Relaxed structures: Cu3VSe4

In Cu3VSe4, one Cu atom in 12 was replaced by Ni or Zn. All runs used one cell of 32 atoms, in which the atoms and the lattice relaxed.

Ni substituting for Cu in Cu3VSe4 (P-43m), 1 in 12, spin-polarized, relaxed in r2SCAN (VASP):
{"group": "I-42m", "cell": {"a": 11.165, "c": 11.119}, "sites": [["Cu", "2b", 0, 0, 0.5], ["Cu", "4c", 0, 0.5, 0], ["Cu", "16j", 0.0003, 0.2497, 0.2484], ["Ni", "2a", 0, 0, 0], ["Se", "8i", 0.1197, 0.1197, 0.1243], ["Se", "8i", 0.1215, 0.1215, 0.6291], ["Se", "16j", 0.1212, 0.3778, 0.3712], ["V", "4d", 0, 0.5, 0.25], ["V", "4e", 0, 0, 0.2492]]}

Ni substituting for Cu in Cu3VSe4 (P-43m), 1 in 12, spin-polarized, relaxed in PBEsol (VASP):
{"group": "I-42m", "cell": {"a": 11.026, "c": 10.977}, "sites": [["Cu", "2b", 0, 0, 0.5], ["Cu", "4c", 0, 0.5, 0], ["Cu", "16j", 0.001, 0.2495, 0.2483], ["Ni", "2a", 0, 0, 0], ["Se", "8i", 0.1211, 0.1211, 0.1219], ["Se", "8i", 0.123, 0.123, 0.6277], ["Se", "16j", 0.123, 0.3764, 0.3728], ["V", "4d", 0, 0.5, 0.25], ["V", "4e", 0, 0, 0.2484]]}

Zn substituting for Cu in Cu3VSe4 (P-43m), 1 in 12, spin-polarized, relaxed in r2SCAN (VASP):
{"group": "I-42m", "cell": {"a": 11.15, "c": 11.367}, "sites": [["Cu", "2b", 0, 0, 0.5], ["Cu", "4c", 0, 0.5, 0], ["Cu", "16j", 0.0028, 0.2507, 0.7487], ["Se", "8i", 0.1214, 0.1214, 0.1329], ["Se", "8i", 0.123, 0.123, 0.6253], ["Se", "16j", 0.1205, 0.3786, 0.3705], ["V", "4d", 0, 0.5, 0.25], ["V", "4e", 0, 0, 0.2593], ["Zn", "2a", 0, 0, 0]]}

Zn substituting for Cu in Cu3VSe4 (P-43m), 1 in 12, spin-polarized, relaxed in PBEsol (VASP):
{"group": "I-42m", "cell": {"a": 11.01, "c": 11.231}, "sites": [["Cu", "2b", 0, 0, 0.5], ["Cu", "4c", 0, 0.5, 0], ["Cu", "16j", 0.0028, 0.2506, 0.7485], ["Se", "8i", 0.1233, 0.1233, 0.1321], ["Se", "8i", 0.1242, 0.1242, 0.624], ["Se", "16j", 0.1222, 0.377, 0.3721], ["V", "4d", 0, 0.5, 0.25], ["V", "4e", 0, 0, 0.2586], ["Zn", "2a", 0, 0, 0]]}
